Computed properties of CoAu3Ta4 (P-3m1)

This crystal was modelled from CoCu3Sn4 (P-3m1; itself made from SnCu by substitution) by replacing Cu by Au, then replacing Sn by Ta.

How was it computed?
Structure relaxed by r2SCAN in our DFT code. Relaxed separately: the hybrid HSE06 (our DFT code), PBEsol (VASP) and the hybrid HSE12s+SOC (our DFT code).

Computing times, on virtual CPUs of a shared AMD EPYC server
Method | k-points | One run
r2SCAN (our DFT code) | 9×9×3 | 46 s on 1 CPU
r2SCAN (VASP) | 9×9×3 | not given
PBEsol (VASP) | 9×9×3 | not given
OFR2 (VASP) | 9×9×3 | not given
r2SCAN (our DFT code, second run) | 9×9×3 | 29 s on 1 CPU
HSE06 (our DFT code) | 7×7×3 | 53 s on 4 CPUs
HSE12s+SOC (our DFT code) | 7×7×3 | 2 min on 16 CPUs
PBEsol+DMFT (w2dynamics) | 10×10×4 | not given
One run is the wall time to compute the 8-atom cell from scratch, at fixed geometry with those k-points, plus any analysis of its bands, orbitals and charges, which differs between methods. DMFT's k-points and times are for primitive cells, which can have fewer atoms, and one run covers its bands and all the iterations of its loop.

A machine-learned potential finds that this structure, once disturbed, distorts and gains at least 382 meV per atom. The properties listed below are for a state with no moment on Co. HSE06 tends to make a metal's bands too wide and its moments too large, so a GGA is often nearer to measurement. HSE12s+SOC tends to make a metal's bands too wide and its moments too large, so a GGA is often nearer to measurement. HSE12s is a refit of the screened hybrid HSE06, with more exact exchange of half the range. The density of states is a broadened average over interpolated bands, and can be 20% or more from the value at the Fermi level itself.

What does the calculation predict?
Formation energy (eV/atom): r2SCAN gives 0.457, HSE06 gives 0.562, PBEsol gives 0.446
Volume per atom (Å³): r2SCAN gives 18.96, HSE06 gives 18.96, PBEsol gives 18.61, HSE12s+SOC gives 18.84
Density of states at E_F (states/eV per atom): r2SCAN gives 0.62, HSE06 gives 0.41, PBEsol gives 0.72, HSE12s+SOC gives 0.46

It has no band gap in r2SCAN. It has none in HSE06 or HSE12s+SOC either. Dynamical mean-field theory (PBEsol+DMFT in w2dynamics; U = 7.3 eV and J = 0.88 eV on Co d) describes the paramagnet at 600 K. Such results depend on U and J. The paramagnet is a Fermi liquid. It has a mass enhancement of 1.1 and no large unscreened d moment.

What is known of its stability?
At 0 K, LDA in our DFT code finds no imaginary vibration at the zone centre, though the machine-learned potential PET-OMat-S finds almost no stiffness against one strain. In r2SCAN it is unstable against its elements.

Where are the atoms?
{"space_group": "P-3m1 (No. 164)", "abc_angstrom": [3.837, 3.837, 11.899], "angles": [90, 90, 120], "sites": [["Co", "1b", 0, 0, 0.5], ["Au", "2c", 0, 0, 0.2645], ["Au", "1a", 0, 0, 0], ["Ta", "2d", 0.6667, 0.3333, 0.1228], ["Ta", "2d", 0.3333, 0.6667, 0.4125]]}